Computed properties of Ta4MoSSe9 (R3m)

The starting structure is a calculated one, made by putting other elements into a structure from the Materials Project or the Crystallography Open Database and relaxing it with the learned potential PET-OMat.

Structure relaxed by r2SCAN+rVV10 in our DFT code. Relaxed separately: rVV10 (our DFT code).

Computing times, on virtual CPUs of a shared AMD EPYC server
Method | k-points | One run
r2SCAN+rVV10 (our DFT code) | 9×9×9 | 6 min on 4 CPUs
r2SCAN+rVV10 (VASP) | 9×9×9 | not given
rVV10 (our DFT code) | 9×9×9 | 3.8 min on 2 CPUs
r2SCAN (our DFT code) | 9×9×9 | 4.8 min on 2 CPUs
One run is the wall time to compute the 15-atom cell from scratch, at fixed geometry with those k-points, plus any analysis of its bands, orbitals and charges, which differs between methods.

The formation energy's elemental references include the S8 molecule. The density of states is a broadened average over interpolated bands, and can be 20% or more from the value at the Fermi level itself.

Formation energy (eV/atom): r2SCAN+rVV10 gives −0.920, rVV10 gives −0.740
Volume per atom (Å³): r2SCAN+rVV10 gives 21.59, rVV10 gives 22.23
Density of states within 0.4 eV of E_F (states/eV per atom): r2SCAN+rVV10 gives 0.51, rVV10 gives 0.56

It has no band gap in r2SCAN+rVV10, and the states at the Fermi level are mainly Ta d.

The crystal is trigonal (R3m). Its primitive cell in POSCAR format:
Ta4MoSSe9
1.0
-1.7064 -2.9555 0
-3.4128 0 0
1.7064 0.9852 -32.1103
S Se Mo Ta
1 9 1 4
Direct
0.8844 0.8844 0.6531
0.8512 0.8512 0.5537
0.6849 0.6849 0.0546
0.6502 0.6502 0.9505
0.4849 0.4849 0.4548
0.4502 0.4502 0.3506
0.2842 0.2842 0.8526
0.2495 0.2495 0.7484
0.0845 0.0845 0.2534
0.0508 0.0508 0.1525
0.401 0.401 0.203
0.0008 0.0008 0.0025
0.8009 0.8009 0.4027
0.6001 0.6001 0.8004
0.2022 0.2022 0.6065